Crystal record: CaCuOSe (Pmmm)

CaCuOSe was built from CaCuOS (Pmmm; itself made from CaCuO2 by substitution) by replacing S by Se.

How was it computed?
GPAW relaxed the cell in PBE, with GPAW's PBE PAW data sets, plane waves to 800 eV, Gaussian smearing of 0.1 eV. A copy was also relaxed with the machine-learned potential MACE-MPA-0.

Computing times, on virtual CPUs of a shared server
Method | k-points | One run
PBE (GPAW) | 11×9×10 | 3.6 min on 2 CPUs
MACE-MPA-0 | n/a | under 1 s on 1 CPU
One run is the wall time to compute the 4-atom cell from scratch, at fixed geometry with those k-points, plus any analysis of its bands, orbitals and charges, which differs between methods.

A machine-learned potential finds that this structure, once disturbed, distorts and gains at least 313 meV per atom. The density of states is a broadened average over interpolated bands, and can be 20% or more from the value at the Fermi level itself. The orbitals' densities at the program's own Fermi level add up to more than the PBE density of states. Two such values in three are over 10% too low, and some by half. The Fermi velocity is from interpolated bands, which at times puts it 10 to 20% too low.

Where are the atoms?
data_CaCuOSe
_symmetry_space_group_name_H-M 'Pmmm'
_symmetry_Int_Tables_number 47
_cell_length_a 3.951
_cell_length_b 4.022
_cell_length_c 4.793
_cell_angle_alpha 90
_cell_angle_beta 90
_cell_angle_gamma 90
loop_
_atom_site_label
_atom_site_fract_x
_atom_site_fract_y
_atom_site_fract_z
O1 0 0.5 0
Se1 0 0 0.5
Ca1 0.5 0.5 0.5
Cu1 0 0 0

What does the calculation predict?
Property | PBE | MACE-MPA-0
Formation energy (eV/atom) | −1.009 | −1.123
Volume per atom (Å³) | 19.04 | 18.70
Density of states at E_F (states/eV per atom) | 0.32 | n/a
Highest phonon at Γ (cm⁻¹) | n/a | 364
Mean Fermi velocity (10⁵ m/s) | 5.0 | n/a

It has no band gap in PBE, and the states at the Fermi level are mainly O p and Cu d.

What is known of its stability?
At 0 K, local-orbital PBE+D4 in the program CP2K finds it unstable, with imaginary vibration at the zone centre (down to 161i cm⁻¹).